Relaxed structures: Sb2Te3

A uniaxial stress strained a sheet of Sb2Te3 along a shortest lattice vector. Positive strain is tensile. The atoms and the rest of the lattice relaxed, so that the only stress is the imposed one.

A sheet of Sb2Te3, -1.6% uniaxial strain along a shortest lattice vector, relaxed in PBE (VASP):
5
Lattice="4.2428 0 0 -2.1214 3.7481 0 0 0 20.3512" pbc="T T F"
Te 2.121 1.214 6.448
Sb 0 2.476 8.167
Te 0 0 10.176
Sb 2.121 1.272 12.184
Te 0 2.534 13.903

A sheet of Sb2Te3, -0.8% uniaxial strain along a shortest lattice vector, relaxed in PBE (VASP):
5
Lattice="4.2773 0 0 -2.1386 3.7413 0 0 0 20.3512" pbc="T T F"
Te 2.139 1.229 6.459
Sb 0 2.483 8.173
Te 0 0 10.176
Sb 2.139 1.259 12.178
Te 0 2.512 13.892

A sheet of Sb2Te3, +0.8% uniaxial strain along a shortest lattice vector, relaxed in PBE (VASP):
5
Lattice="4.3463 0 0 -2.1731 3.7266 0 0 0 20.3512" pbc="T T F"
Te 2.173 1.26 6.481
Sb 0 2.496 8.184
Te 0 0 10.176
Sb 2.173 1.231 12.168
Te 0 2.467 13.87

A sheet of Sb2Te3, +1.6% uniaxial strain along a shortest lattice vector, relaxed in PBE (VASP):
5
Lattice="4.3808 0 0 -2.1904 3.719 0 0 0 20.3512" pbc="T T F"
Te 2.19 1.275 6.492
Sb 0 2.502 8.189
Te 0 0 10.176
Sb 2.19 1.217 12.162
Te 0 2.444 13.859

A sheet of Sb2Te3, +1.6% uniaxial strain along a shortest lattice vector, other dimensions held, relaxed in PBE (VASP):
5
Lattice="4.3808 0 0 -2.1904 3.7341 0 0 0 20.3512" pbc="T T F"
Te 2.19 1.273 6.499
Sb 0 2.507 8.192
Te 0 0 10.176
Sb 2.19 1.227 12.159
Te 0 2.461 13.852
